Computed properties of Mg3Sc3Zn2Al (P-62m)

Mg3Sc3Zn2Al was built from Mg3Y3Zn2Al (P-62m) by replacing Y by Sc.

We optimised the atoms and lattice with plane-wave r2SCAN in our DFT code, keeping the symmetry. For comparison we relaxed it with the hybrid HSE06 (our DFT code), PBEsol (our DFT code) and the hybrid HSEsol (our DFT code).

Computing times, on virtual CPUs of a shared AMD EPYC server
Method | k-points | One run
r2SCAN (our DFT code) | 5×5×8 | 53 s on 1 CPU
PBEsol (our DFT code) | 5×5×8 | 25 s on 1 CPU
MS0 (VASP) | 5×5×8 | not given
SCAN (GPAW) | 5×5×8 | not given
HSE06 (our DFT code) | 5×5×8 | 51 s on 6 CPUs
HSEsol (our DFT code) | 5×5×8 | 61 s on 4 CPUs
One run is the wall time to compute the 9-atom cell from scratch, at fixed geometry with those k-points, plus any analysis of its bands, orbitals and charges, which differs between methods.

HSE06 tends to make a metal's bands too wide and its moments too large, so a GGA is often nearer to measurement. HSEsol tends to make a metal's bands too wide and its moments too large, so a GGA is often nearer to measurement. HSEsol is HSE06's screened hybrid on PBEsol in place of PBE. The density of states is a broadened average over interpolated bands, and can be 20% or more from the value at the Fermi level itself.

The crystal is hexagonal (P-62m). Its primitive cell in POSCAR format:
Mg3Sc3Zn2Al
1.0
7.7673 0 0
-3.8836 6.7266 0
0 0 3.4553
Mg Al Zn Sc
3 1 2 3
Direct
0 0.2785 0.5
0.2785 0 0.5
0.7215 0.7215 0.5
0 0 0
0.6667 0.3333 0.5
0.3333 0.6667 0.5
0 0.6092 0
0.6092 0 0
0.3908 0.3908 0

Property | r2SCAN | HSE06 | PBEsol | HSEsol
Formation energy (eV/atom) | −0.232 | −0.220 | −0.201 | n/a
Volume per atom (Å³) | 20.06 | 20.35 | 19.61 | 19.82
Bulk modulus (GPa) | n/a | 62 | 64 | 65
Density of states at E_F (states/eV per atom) | 0.65 | 0.52 | 0.74 | 0.51
Highest phonon at Γ (cm⁻¹) | n/a | 328 | 331 | 336

It has no band gap in r2SCAN, and the states at the Fermi level are mainly Sc d. It has none in HSE06 or HSEsol either. With 6×6×10 k-points in place of 5×5×8, r2SCAN gives a density of states at E_F of 0.59 states/eV per atom. Local-orbital AM05 in the program SIESTA has no result, as it relaxes the crystal to another structure. The machine-learned potential MACE-MPA-0 has no result, as it relaxes the parent to another structure.

At 0 K, PBEsol finds an imaginary vibration in a supercell of 216 atoms, which may only come from too few k-points, though PBEsol in the program VASP finds no imaginary vibration at the zone centre.